Crystal record: KBaAs (F-43m)

KBaAs was modelled from KBaP (F-43m) by replacing P by As.

Method
The geometry is from r2SCAN (VASP, 520 eV cutoff) under symmetry constraints. Values from the hybrid HSE06 (VASP) follow a separate relaxation.

Computing times, on virtual CPUs of a shared Intel Xeon server
Method | k-points | One run
r2SCAN (VASP) | 6×6×6 | not given
TASK (GPAW) | 6×6×6 | 62 s on 2 CPUs
SCAN (GPAW) | 6×6×6 | 41 s on 2 CPUs
DD-r2SCANH (VASP) | 4×4×4 | not given
HSE06 (VASP) | 3×3×3 | not given
RPA@r2SCAN (VASP) | n/a | not given
One run is the wall time to compute the 3-atom cell from scratch, at fixed geometry with those k-points, plus any analysis of its bands, orbitals and charges, which differs between methods. One run of DD-r2SCANH (VASP) leaves out the run for its permittivity. Semilocal runs correct the energies, forces and stresses of HSE06 (VASP) for a coarse k-mesh, and a single run's time leaves them out. The RPA's time for a cell covers about twenty starts of its program, on the primitive cell and several k-meshes, which count as one run.

A mobility here is the drift mobility that phonons alone allow, with no impurities, defects or alloy disorder; a Hall mobility can be 0.6 to 2 times that. It is from the Boltzmann equation at the r2SCAN geometry, with bands fitted to a separate HSE06 run and spin–orbit coupling added. The phonons and couplings are PBEsol's, as the program for them takes no meta-GGA. The phonons are adjusted to match the speeds of sound and zone-centre vibrations of r2SCAN (VASP), and PBEsol's permittivity is lowered by a rule tuned to measured ones. In tests with r2SCAN the mobility was 0.7 to 1.2 times the highest measured one for the purest crystals (Si, Ge, GaAs and InP). Across 33 crystals this ratio was typically 1.3, as it was with PBEsol, and between 0.8 and 5 in four cases out of five. A change of under about 10% can be numerical. The HSE06 k-mesh is coarse, which can put its gap about 0.05 eV off.

Structure
The crystal is cubic, F-43m (No. 216), with a = 7.803 Å. Its sites are As 4c (1/4, 1/4, 1/4); K 4a (0, 0, 0); Ba 4b (0, 0, 1/2).

Properties
Property | Method and value
Band gap (eV) | r2SCAN gives 1.31, HSE06 gives 1.56
Formation energy (eV/atom) | r2SCAN gives −0.978, HSE06 gives −0.894
Volume per atom (Å³) | r2SCAN gives 39.58, HSE06 gives 39.59
Electron mobility at 300 K (mean over directions), in cm²/(V s) | r2SCAN gives 162

In r2SCAN the gap is indirect; the valence edge is mainly As p. TASK in the program GPAW disagrees on the band gap, giving 2.51 eV. Local-orbital LDA in the program GPAW disagrees on the band gap, giving 0.76 eV.

Stability
At 0 K, r2SCAN finds no imaginary vibration at the zone centre. The RPA's numerical error is about 5 meV per atom in a crystal with a clear gap and 15 in one without, or at times three times that, so it doesn't resolve smaller differences. In RPA@r2SCAN (VASP), at the r2SCAN geometry, this crystal's formation energy from the elements is −0.919 eV/atom.